Relaxed structures: Cd2GeAs4

In Cd2GeAs4, one As atom in 16 (3-fold site) was replaced by Pb or Bi. All runs used one cell of 28 atoms, in which the atoms and the lattice relaxed.

Cd2GeAs4 (Pnma), relaxed in HISS:
{"group": "Pnma", "cell": {"a": 7.261, "b": 7.439, "c": 12.668}, "sites": [["As", "4c", 0.0953, 0.25, 0.9643], ["As", "4c", 0.1076, 0.25, 0.4219], ["As", "8d", 0.043, 0.5097, 0.6739], ["Cd", "8d", 0.0947, 0.0169, 0.1305], ["Ge", "4c", 0.0825, 0.75, 0.4191]]}

Pb substituting for As (3-fold site) in Cd2GeAs4 (Pnma), 1 in 16, relaxed in r2SCAN:
28
Lattice="7.2466 0 0.0325 0 7.5644 0 0.0562 0 12.8088" pbc="T T T"
As 6.541 5.673 0.401
As 4.412 1.891 1.034
Ge 4.204 5.673 1.028
Cd 0.661 0.067 1.658
Cd 0.661 3.715 1.658
As 3.309 0.063 2.248
As 3.309 3.719 2.248
As 6.968 0.012 4.151
As 6.968 3.77 4.151
Cd 4.368 0.081 4.744
Cd 4.368 3.701 4.744
Ge 0.558 5.673 5.333
Pb 1.238 1.891 5.366
As 2.924 5.673 5.987
As 4.364 1.891 6.846
Ge 6.737 1.891 7.527
As 6.453 5.673 7.483
Cd 2.966 3.896 8.088
Cd 2.966 7.45 8.088
As 0.322 3.873 8.695
As 0.322 7.474 8.695
As 3.946 3.845 10.594
As 3.946 7.502 10.594
Cd 6.577 3.899 11.187
Cd 6.577 7.448 11.187
Ge 3.043 1.891 11.809
As 2.836 5.673 11.807
As 0.695 1.891 12.426

Pb substituting for As (3-fold site) in Cd2GeAs4 (Pnma), 1 in 16, relaxed in PBEsol:
28
Lattice="7.1312 0 0.0484 0 7.499 0 0.0836 0 12.7492" pbc="T T T"
As 6.475 5.624 0.462
As 4.398 1.875 1.001
Ge 4.119 5.624 1.056
Cd 0.635 0.132 1.657
Cd 0.635 3.618 1.657
As 3.249 0.102 2.249
As 3.249 3.647 2.249
As 6.837 0.06 4.149
As 6.837 3.689 4.149
Cd 4.266 0.157 4.738
Cd 4.266 3.592 4.738
Ge 0.525 5.624 5.293
Pb 1.306 1.875 5.356
As 2.91 5.624 5.891
As 4.296 1.875 6.901
Ge 6.683 1.875 7.519
As 6.312 5.624 7.461
Cd 2.979 3.941 8.048
Cd 2.979 7.307 8.048
As 0.367 3.87 8.656
As 0.367 7.379 8.656
As 3.915 3.85 10.549
As 3.915 7.399 10.549
Cd 6.514 3.93 11.14
Cd 6.514 7.319 11.14
Ge 3.031 1.875 11.736
As 2.757 5.624 11.792
As 0.667 1.875 12.33

Pb substituting for As (3-fold site) in Cd2GeAs4 (Pnma), 1 in 16, relaxed in HSE06:
28
Lattice="7.2595 0 0.031 0 7.5556 0 0.0534 0 12.8291" pbc="T T T"
As 6.555 5.667 0.399
As 4.418 1.889 1.024
Ge 4.216 5.667 1.03
Cd 0.665 0.062 1.672
Cd 0.665 3.716 1.672
As 3.321 0.068 2.242
As 3.321 3.71 2.242
As 6.977 0.014 4.166
As 6.977 3.764 4.166
Cd 4.375 0.078 4.751
Cd 4.375 3.7 4.751
Ge 0.566 5.667 5.346
Pb 1.237 1.889 5.375
As 2.93 5.667 5.999
As 4.367 1.889 6.858
Ge 6.744 1.889 7.518
As 6.475 5.667 7.484
Cd 2.964 3.886 8.102
Cd 2.964 7.447 8.102
As 0.316 3.868 8.698
As 0.316 7.465 8.698
As 3.943 3.842 10.619
As 3.943 7.491 10.619
Cd 6.588 3.893 11.194
Cd 6.588 7.44 11.194
Ge 3.039 1.889 11.835
As 2.848 5.667 11.833
As 0.688 1.889 12.451

Bi substituting for As (3-fold site) in Cd2GeAs4 (Pnma), 1 in 16, relaxed in r2SCAN:
28
Lattice="7.3087 0 0.0129 0 7.5519 0 0.0226 0 12.7752" pbc="T T T"
As 6.6 5.664 0.439
As 4.444 1.888 1.01
Ge 4.251 5.664 1.042
Cd 0.72 0.097 1.606
Cd 0.72 3.679 1.606
As 3.341 0.072 2.242
As 3.341 3.704 2.242
As 6.969 3.807 4.078
As 6.969 7.521 4.078
Cd 4.386 0.115 4.754
Cd 4.386 3.661 4.754
Bi 1.047 1.888 5.343
Ge 0.581 5.664 5.334
As 2.95 5.664 5.934
As 4.366 1.888 6.883
As 6.512 5.664 7.417
Ge 6.714 1.888 7.529
Cd 2.971 3.928 8.073
Cd 2.971 7.4 8.073
As 0.323 3.872 8.661
As 0.323 7.456 8.661
As 3.971 3.846 10.565
As 3.971 7.482 10.565
Cd 6.607 3.924 11.141
Cd 6.607 7.404 11.141
Ge 3.049 1.888 11.754
As 2.862 5.664 11.788
As 0.688 1.888 12.318

Bi substituting for As (3-fold site) in Cd2GeAs4 (Pnma), 1 in 16, relaxed in PBEsol:
28
Lattice="7.1979 0 0.0091 0 7.5053 0 0.0158 0 12.6841" pbc="T T T"
As 6.535 5.629 0.495
As 4.432 1.876 0.981
Ge 4.17 5.629 1.057
Cd 0.69 0.171 1.587
Cd 0.69 3.582 1.587
As 3.278 0.106 2.232
As 3.278 3.646 2.232
As 6.851 0.01 4.037
As 6.851 3.743 4.037
Cd 4.3 0.172 4.723
Cd 4.3 3.58 4.723
Bi 1.089 1.876 5.336
Ge 0.557 5.629 5.269
As 2.934 5.629 5.846
As 4.263 1.876 6.878
As 6.354 5.629 7.334
Ge 6.621 1.876 7.498
Cd 2.937 3.961 8.009
Cd 2.937 7.297 8.009
As 0.323 3.883 8.603
As 0.323 7.375 8.603
As 3.917 3.855 10.482
As 3.917 7.403 10.482
Cd 6.52 3.97 11.063
Cd 6.52 7.288 11.063
Ge 3.012 1.876 11.646
As 2.757 5.629 11.722
As 0.636 1.876 12.169

Bi substituting for As (3-fold site) in Cd2GeAs4 (Pnma), 1 in 16, relaxed in HISS:
28
Lattice="7.2733 0 0.0158 0 7.5141 0 0.0277 0 12.714" pbc="T T T"
As 6.564 5.636 0.413
As 4.404 1.879 1.002
Ge 4.238 5.636 1.033
Cd 0.709 0.072 1.611
Cd 0.709 3.685 1.611
As 3.331 0.067 2.218
As 3.331 3.69 2.218
As 6.941 3.793 4.078
As 6.941 7.478 4.078
Cd 4.355 0.096 4.72
Cd 4.355 3.661 4.72
Bi 1.02 1.879 5.32
Ge 0.587 5.636 5.316
As 2.933 5.636 5.925
As 4.356 1.879 6.832
As 6.504 5.636 7.383
Ge 6.681 1.879 7.49
Cd 2.965 3.885 8.045
Cd 2.965 7.386 8.045
As 0.321 3.847 8.606
As 0.321 7.424 8.606
As 3.952 3.822 10.528
As 3.952 7.449 10.528
Cd 6.585 3.877 11.082
Cd 6.585 7.395 11.082
Ge 3.036 1.879 11.705
As 2.874 5.636 11.736
As 0.698 1.879 12.288

Bi substituting for As (3-fold site) in Cd2GeAs4 (Pnma), 1 in 16, relaxed in HSE06:
28
Lattice="7.3154 0 0.0138 0 7.5524 0 0.0243 0 12.7875" pbc="T T T"
As 6.611 5.664 0.426
As 4.444 1.888 1.003
Ge 4.262 5.664 1.037
Cd 0.721 0.087 1.617
Cd 0.721 3.689 1.617
As 3.351 0.074 2.234
As 3.351 3.702 2.234
As 6.986 3.806 4.096
As 6.986 7.523 4.096
Cd 4.391 0.105 4.749
Cd 4.391 3.672 4.749
Ge 0.593 5.664 5.347
Bi 1.043 1.888 5.359
As 2.958 5.664 5.954
As 4.366 1.888 6.874
As 6.525 5.664 7.417
Ge 6.713 1.888 7.527
Cd 2.97 3.914 8.088
Cd 2.97 7.415 8.088
As 0.317 3.872 8.659
As 0.317 7.456 8.659
As 3.969 3.847 10.585
As 3.969 7.482 10.585
Cd 6.613 3.912 11.146
Cd 6.613 7.417 11.146
Ge 3.046 1.888 11.773
As 2.871 5.664 11.807
As 0.687 1.888 12.347
